Relaxed structures: RuCuAl

In RuCuAl, every Ru atom was replaced by Co, Ni, Ir or Pt. Each began in the structure of RuCuAl, and the atoms and the lattice relaxed within its symmetry.

NiCuAl (F-43m), held on the lattice of RuCuAl, spin-polarized, relaxed in PBEsol (Quantum ESPRESSO):
{"group": "F-43m", "cell": {"a": 5.605}, "sites": [["Al", "4d", 0.25, 0.25, 0.75], ["Cu", "4b", 0, 0, 0.5], ["Ni", "4c", 0.25, 0.25, 0.25]]}
